Relaxed structures: Zr2Sn2PtS10

One point defect at a time was put into Zr2Sn2PtS10: S vacancy (site 2 of 5); Li interstitial. The perfect cell has 45 atoms. Its lattice was held, and the atoms relaxed.

Zr2Sn2PtS10 (P-3m1), relaxed in rVV10:
{"group": "P-3m1", "cell": {"a": 3.695, "c": 28.516}, "sites": [["Pt", "1a", 0, 0, 0], ["S", "2d", "1/3", "2/3", 0.0422], ["S", "2d", "1/3", "2/3", 0.2421], ["S", "2d", "1/3", "2/3", 0.4493], ["S", "2d", "1/3", "2/3", 0.6562], ["S", "2d", "1/3", "2/3", 0.8606], ["Sn", "2c", 0, 0, 0.3965], ["Zr", "2c", 0, 0, 0.1908]]}

A neutral S vacancy (site 2 of 5) in Zr2Sn2PtS10 (P-3m1), 45-atom cell, relaxed in r2SCAN+D3(BJ):
{"group": "P31m", "cell": {"a": 6.298, "c": 28.736}, "sites": [["Pt", "3c", 0, 0.3304, 0.0004], ["S", "1a", 0, 0, 0.1376], ["S", "1a", 0, 0, 0.3442], ["S", "1a", 0, 0, 0.5537], ["S", "1a", 0, 0, 0.761], ["S", "2b", "1/3", "2/3", 0.1378], ["S", "2b", "1/3", "2/3", 0.3442], ["S", "2b", "1/3", "2/3", 0.5537], ["S", "2b", "1/3", "2/3", 0.761], ["S", "2b", "1/3", "2/3", 0.9593], ["S", "3c", 0, 0.6667, 0.656], ["S", "3c", 0, 0.6667, 0.4466], ["S", "3c", 0, 0.6668, 0.2393], ["S", "3c", 0, 0.6673, 0.8626], ["S", "3c", 0, 0.6782, 0.039], ["Sn", "3c", 0, "1/3", 0.3954], ["Sn", "3c", 0, 0.3333, 0.6049], ["Zr", "3c", 0, 0.3334, 0.8118], ["Zr", "3c", 0, 0.3336, 0.1886]]}

A neutral S vacancy (site 2 of 5) in Zr2Sn2PtS10 (P-3m1), 45-atom cell, relaxed in rVV10:
{"group": "P31m", "cell": {"a": 6.4, "c": 28.516}, "sites": [["Pt", "3c", 0, 0.3295, 0.0002], ["S", "1a", 0, 0, 0.1376], ["S", "1a", 0, 0, 0.3433], ["S", "1a", 0, 0, 0.5514], ["S", "1a", 0, 0, 0.7596], ["S", "2b", "1/3", "2/3", 0.1378], ["S", "2b", "1/3", "2/3", 0.3432], ["S", "2b", "1/3", "2/3", 0.5514], ["S", "2b", "1/3", "2/3", 0.7597], ["S", "2b", "1/3", "2/3", 0.958], ["S", "3c", 0, 0.6667, 0.657], ["S", "3c", 0, 0.6667, 0.4489], ["S", "3c", 0, 0.6668, 0.2406], ["S", "3c", 0, 0.6673, 0.8625], ["S", "3c", 0, 0.6793, 0.0401], ["Sn", "3c", 0, 0.3333, 0.3961], ["Sn", "3c", 0, 0.3333, 0.6043], ["Zr", "3c", 0, 0.3333, 0.8111], ["Zr", "3c", 0, 0.3337, 0.1893]]}

A neutral S vacancy (site 2 of 5) in Zr2Sn2PtS10 (P-3m1), 45-atom cell, relaxed in r2SCAN+rVV10:
{"group": "P31m", "cell": {"a": 6.302, "c": 28.819}, "sites": [["Pt", "3c", 0, 0.3304, 0.0004], ["S", "1a", 0, 0, 0.1376], ["S", "1a", 0, 0, 0.3443], ["S", "1a", 0, 0, 0.5537], ["S", "1a", 0, 0, 0.7611], ["S", "2b", "1/3", "2/3", 0.1378], ["S", "2b", "1/3", "2/3", 0.3443], ["S", "2b", "1/3", "2/3", 0.5537], ["S", "2b", "1/3", "2/3", 0.7611], ["S", "2b", "1/3", "2/3", 0.9594], ["S", "3c", 0, 0.6667, 0.6559], ["S", "3c", 0, "2/3", 0.4465], ["S", "3c", 0, 0.6668, 0.2392], ["S", "3c", 0, 0.6672, 0.8625], ["S", "3c", 0, 0.6781, 0.039], ["Sn", "3c", 0, 0.3333, 0.3954], ["Sn", "3c", 0, 0.3333, 0.6049], ["Zr", "3c", 0, 0.3334, 0.8118], ["Zr", "3c", 0, 0.3336, 0.1886]]}

A neutral Li interstitial in Zr2Sn2PtS10 (P-3m1), 45-atom cell, relaxed in r2SCAN+D3(BJ):
{"group": "P31m", "cell": {"a": 6.298, "c": 28.736}, "sites": [["Li", "1a", 0, 0, 0.292], ["Pt", "1a", 0, 0, 0.9977], ["Pt", "2b", "1/3", "2/3", 0.9977], ["S", "3c", 0, 0.3282, 0.2381], ["S", "3c", 0, 0.3333, 0.0387], ["S", "3c", 0, 0.3333, 0.8604], ["S", "3c", 0, 0.3337, 0.6574], ["S", "3c", 0, 0.3407, 0.4512], ["S", "3c", 0, 0.6616, 0.1354], ["S", "3c", 0, 0.6666, 0.9568], ["S", "3c", 0, 0.6667, 0.7589], ["S", "3c", 0, 0.6672, 0.5552], ["S", "3c", 0, 0.6721, 0.3481], ["Sn", "1a", 0, 0, 0.4041], ["Sn", "1a", 0, 0, 0.6066], ["Sn", "2b", "1/3", "2/3", 0.3991], ["Sn", "2b", "1/3", "2/3", 0.6064], ["Zr", "1a", 0, 0, 0.1826], ["Zr", "1a", 0, 0, 0.8096], ["Zr", "2b", "1/3", "2/3", 0.1871], ["Zr", "2b", "1/3", "2/3", 0.8096]]}

A neutral Li interstitial in Zr2Sn2PtS10 (P-3m1), 45-atom cell, relaxed in rVV10:
{"group": "P31m", "cell": {"a": 6.4, "c": 28.516}, "sites": [["Li", "1a", 0, 0, 0.2932], ["Pt", "1a", 0, 0, 0.9973], ["Pt", "2b", "1/3", "2/3", 0.9973], ["S", "3c", 0, 0.3281, 0.2386], ["S", "3c", 0, 0.3334, 0.8606], ["S", "3c", 0, 0.3334, 0.0395], ["S", "3c", 0, 0.334, 0.6588], ["S", "3c", 0, 0.3422, 0.454], ["S", "3c", 0, 0.6613, 0.1347], ["S", "3c", 0, 0.6667, 0.7578], ["S", "3c", 0, 0.6667, 0.9552], ["S", "3c", 0, 0.6676, 0.5533], ["S", "3c", 0, 0.672, 0.3474], ["Sn", "1a", 0, 0, 0.4061], ["Sn", "1a", 0, 0, 0.6065], ["Sn", "2b", "1/3", "2/3", 0.3999], ["Sn", "2b", "1/3", "2/3", 0.6061], ["Zr", "1a", 0, 0, 0.182], ["Zr", "1a", 0, 0, 0.8091], ["Zr", "2b", "1/3", "2/3", 0.1872], ["Zr", "2b", "1/3", "2/3", 0.8091]]}

A neutral Li interstitial in Zr2Sn2PtS10 (P-3m1), 45-atom cell, relaxed in r2SCAN+rVV10:
{"group": "P31m", "cell": {"a": 6.302, "c": 28.819}, "sites": [["Li", "1a", 0, 0, 0.292], ["Pt", "1a", 0, 0, 0.9976], ["Pt", "2b", "1/3", "2/3", 0.9976], ["S", "3c", 0, 0.3283, 0.2379], ["S", "3c", 0, 0.3333, 0.0385], ["S", "3c", 0, 0.3333, 0.8603], ["S", "3c", 0, 0.3337, 0.6574], ["S", "3c", 0, 0.3406, 0.4514], ["S", "3c", 0, 0.6617, 0.1353], ["S", "3c", 0, 0.6666, 0.9567], ["S", "3c", 0, 0.6667, 0.7589], ["S", "3c", 0, 0.6672, 0.5553], ["S", "3c", 0, 0.6721, 0.3484], ["Sn", "1a", 0, 0, 0.4043], ["Sn", "1a", 0, 0, 0.6067], ["Sn", "2b", "1/3", "2/3", 0.3994], ["Sn", "2b", "1/3", "2/3", 0.6065], ["Zr", "1a", 0, 0, 0.1825], ["Zr", "1a", 0, 0, 0.8095], ["Zr", "2b", "1/3", "2/3", 0.1869], ["Zr", "2b", "1/3", "2/3", 0.8095]]}
